Relaxed structures from a DFT study of interstitial As in CdS (P63mc)

They can include metastable forms and reference structures, such as a clean host or a free molecule. Learned potentials proposed many of the starting structures, and made any amorphous part.

A periodic cell (AsCd24S24, charge +1), relaxed in DD-RSH-CAM:
49
Lattice="8.2872 0 -6.7361 -4.1436 7.1769 -6.7361 4.1436 7.1769 6.7361" pbc="T T T"
As 4.694 8.111 -11.935
Cd 4.243 4.727 -10.065
S 2.058 8.384 -7.609
S 6.186 8.388 -7.642
S 4.225 4.737 -7.535
Cd 7.808 2.66 -7.412
Cd 2.174 5.998 -6.779
Cd 4.128 9.582 -6.765
Cd 6.236 6.035 -6.72
Cd 0.039 9.585 -6.666
Cd 6.316 13.169 -6.662
S 7.597 2.772 -4.727
S 8.226 9.572 -4.268
S -1.916 5.735 -4.217
S 2.248 6.012 -4.249
S 6.286 6.022 -4.197
S 0.201 9.553 -4.164
S 4.213 9.581 -4.236
S 3.947 2.381 -4.089
S 6.306 13.158 -4.132
Cd 0.25 4.754 -3.506
Cd 10.203 8.267 -3.512
Cd 6.035 1.186 -3.381
Cd 4.268 4.786 -3.356
Cd -1.729 8.206 -3.358
Cd 0.08 11.931 -3.352
Cd 8.352 4.818 -3.34
Cd 2.239 8.351 -3.296
Cd 6.224 8.382 -3.314
Cd 4.248 11.919 -3.331
S 0.052 5.008 -0.988
S 10.1 8.277 -0.975
S 4.236 4.759 -0.821
S 8.365 4.793 -0.826
S 6.161 8.345 -0.786
S 2.095 8.367 -0.776
S 4.245 11.923 -0.797
S 0.034 11.952 -0.838
S 1.897 1.292 -0.445
Cd -0.026 9.548 -0.056
Cd 2.183 5.951 -0.017
Cd 6.291 5.963 0.044
Cd 2.143 12.994 0.003
Cd 4.141 9.547 0.107
Cd 8.182 9.556 0.102
S 2.148 5.876 2.498
S 6.308 5.944 2.605
S 4.093 9.48 2.672
Cd 6.108 8.266 3.479

A periodic cell (AsCd24S24, net moment 1 μB), relaxed in DD-RSH-CAM:
49
Lattice="8.2872 0 -6.7361 -4.1436 7.1769 -6.7361 4.1436 7.1769 6.7361" pbc="T T T"
As 3.11 6.805 -11.399
Cd 4.408 4.637 -10.084
Cd 6.199 8.423 -10.091
S 4.15 4.811 -7.595
S 6.19 8.423 -7.558
S 2.056 8.444 -7.47
Cd 2.076 6.015 -6.784
Cd 6.223 6.022 -6.781
Cd 4.143 2.425 -6.728
Cd 8.272 2.394 -6.701
Cd -2.128 6.029 -6.652
Cd 4.158 9.649 -6.689
S 6.131 12.052 -4.602
S 4.141 2.501 -4.196
S 8.371 2.56 -4.194
S 2.133 5.966 -4.246
S 6.243 6.085 -4.249
S 4.067 9.502 -4.173
S 8.409 9.473 -4.232
S 0.005 9.558 -4.209
S -1.896 6.002 -4.136
Cd 8.325 4.937 -3.462
Cd 0.111 11.945 -3.468
Cd 2.127 1.234 -3.351
Cd 4.22 4.883 -3.361
Cd 2.017 8.305 -3.364
Cd 6.238 8.479 -3.403
Cd 0.14 4.764 -3.328
Cd 3.996 11.886 -3.28
Cd 6.185 1.448 -3.208
S 8.229 4.807 -0.936
S 6.222 8.44 -0.864
S 10.344 8.426 -0.879
S 0.105 11.92 -0.95
S 2.052 1.213 -0.826
S 0.016 4.795 -0.807
S 4.157 4.82 -0.832
S 2.072 8.378 -0.837
S 4.112 12.019 -0.797
Cd 10.395 5.93 -0.414
Cd 6.228 6.052 -0.051
Cd 4.095 2.431 0.01
Cd 2.083 6.002 0.005
Cd -0.007 9.581 -0.017
Cd 4.136 9.601 -0.038
S 2.189 6.012 2.535
S 6.275 6.051 2.48
S 4.233 9.595 2.497
Cd 2.212 8.388 3.337

A periodic cell (AsCd24S24, charge -1), relaxed in DD-RSH-CAM:
49
Lattice="8.2872 0 -6.7361 -4.1436 7.1769 -6.7361 4.1436 7.1769 6.7361" pbc="T T T"
As 2.912 6.368 -11.278
Cd 6.149 8.456 -10.059
Cd 4.564 4.809 -10.042
Cd 2 8.379 -9.991
S 4.213 4.85 -7.54
S 2.11 8.486 -7.483
S 6.187 8.478 -7.526
Cd 2.105 6.056 -6.815
Cd 8.274 2.387 -6.697
Cd 4.169 2.453 -6.722
Cd 6.261 6.079 -6.721
Cd 8.255 9.68 -6.715
Cd -2.099 6.036 -6.636
Cd 4.197 9.783 -6.589
S 5.868 11.606 -4.592
S 2.152 5.873 -4.264
S 4.19 2.504 -4.187
S 8.266 2.469 -4.191
S -1.689 6.1 -4.153
S 6.307 6.212 -4.202
S -0.052 9.584 -4.224
S 8.496 9.618 -4.216
S 3.882 9.322 -4.127
Cd 8.299 4.867 -3.47
Cd 2.167 1.24 -3.366
Cd 4.31 4.918 -3.4
Cd 6.25 8.731 -3.444
Cd 0.181 4.666 -3.307
Cd 1.827 8.169 -3.335
Cd 3.824 11.762 -3.276
S 8.313 4.892 -0.953
S 10.362 8.538 -0.978
S 0.122 11.986 -0.972
S 4.194 4.836 -0.859
S 6.244 8.494 -0.891
S 2.069 1.231 -0.837
S 0.032 4.805 -0.792
S 2.02 8.393 -0.817
S 4.124 12.036 -0.812
Cd 10.446 6.094 -0.289
Cd 6.276 6.088 -0.113
Cd 4.13 9.61 -0.093
Cd 4.135 2.434 -0.014
Cd 2.117 6.008 -0.019
S 6.236 6.073 2.431
S 4.258 9.542 2.448
S 2.154 5.973 2.502
Cd 4.241 4.79 3.259
Cd 2.207 8.356 3.257

A periodic cell (AsCd24S24, charge +1, net moment 2 μB), relaxed in DD-RSH-CAM:
49
Lattice="8.2872 0 -6.7361 -4.1436 7.1769 -6.7361 4.1436 7.1769 6.7361" pbc="T T T"
Cd 4.152 4.794 -10.048
Cd 1.829 8.221 -10.007
S 4.14 4.745 -7.534
S 2.039 8.317 -7.538
S 6.22 8.328 -7.503
Cd 4.11 9.54 -6.793
Cd 2.067 5.922 -6.706
Cd 6.193 5.921 -6.672
Cd -0.028 9.52 -6.697
Cd 6.197 13.11 -6.729
S 7.412 2.8 -4.54
As 9.57 2.845 -4.458
S 4.191 9.626 -4.264
S 4.044 2.367 -4.186
S -2.054 5.895 -4.242
S 2.116 5.97 -4.184
S 6.101 6.108 -4.165
S 0.213 9.544 -4.166
S 8.275 9.618 -4.214
S 6.225 13.12 -4.202
Cd 0.058 4.762 -3.425
Cd 0.005 11.952 -3.355
Cd 4.129 11.964 -3.357
Cd 4.151 4.731 -3.324
Cd 8.195 5.156 -3.256
Cd 2.275 8.333 -3.331
Cd 6.214 8.483 -3.339
Cd -1.514 8.016 -3.141
S -0.03 4.827 -0.892
S 10.222 8.283 -0.913
S 2.021 1.182 -0.813
S 4.125 4.723 -0.796
S 8.244 4.77 -0.809
S 2.067 8.344 -0.815
S 6.17 8.35 -0.82
S -0.031 11.938 -0.836
S 4.131 11.946 -0.827
Cd -0.153 2.377 -0.395
Cd 2.065 5.945 -0.022
Cd 6.164 5.968 0.021
Cd 8.233 9.532 0.022
Cd 0.01 9.563 0.004
Cd 4.121 9.557 0.014
Cd 2.043 13.128 -0.047
S 2.086 6.005 2.518
S 6.205 5.968 2.547
S 4.126 9.556 2.549
Cd 2.028 8.407 3.297
Cd 6.154 8.332 3.381

A periodic cell (AsCd24S24, charge -3), relaxed in DD-RSH-CAM:
49
Lattice="8.2872 0 -6.7361 -4.1436 7.1769 -6.7361 4.1436 7.1769 6.7361" pbc="T T T"
As 4.13 7.172 -11.758
Cd 4.144 5.009 -10.207
Cd 2.266 8.258 -10.204
Cd 6.034 8.268 -10.211
S 4.139 4.821 -7.613
S 6.187 8.345 -7.61
S 2.112 8.356 -7.616
Cd 1.979 5.925 -6.889
Cd 6.297 5.93 -6.864
Cd 4.15 9.664 -6.876
Cd 8.317 2.259 -6.404
Cd -2.201 6.02 -6.399
Cd 6.293 13.24 -6.372
S 4.282 2.347 -4.268
S 2.269 5.855 -4.304
S 6.259 6.197 -4.282
S -0.09 9.492 -4.268
S 3.953 9.47 -4.294
S 8.275 9.71 -4.268
S 8.317 2.971 -3.838
S -1.558 5.714 -3.841
S 5.699 12.856 -3.805
Cd 4.382 4.744 -3.459
Cd 1.93 8.198 -3.461
Cd 6.153 8.589 -3.457
Cd 0.437 4.519 -3.19
Cd 8.356 5.297 -3.192
Cd 3.663 11.719 -3.18
S 2.169 1.187 -0.902
S 4.209 4.788 -0.905
S 2.043 8.307 -0.905
S 6.172 8.422 -0.9
S 10.311 8.451 -0.902
S -0.058 11.889 -0.896
S 0.12 4.621 -0.667
S 8.364 4.971 -0.669
S 3.93 11.922 -0.66
Cd 4.186 2.369 -0.074
Cd -0.034 9.549 -0.077
Cd 8.283 9.609 -0.077
Cd 2.128 5.941 0.013
Cd 6.215 6.042 0.018
Cd 4.081 9.525 0.026
S 5.976 5.906 2.51
S 2.143 6.244 2.5
S 4.342 9.419 2.517
Cd 3.915 4.679 3.374
Cd 6.433 8.23 3.365
Cd 2.105 8.639 3.371
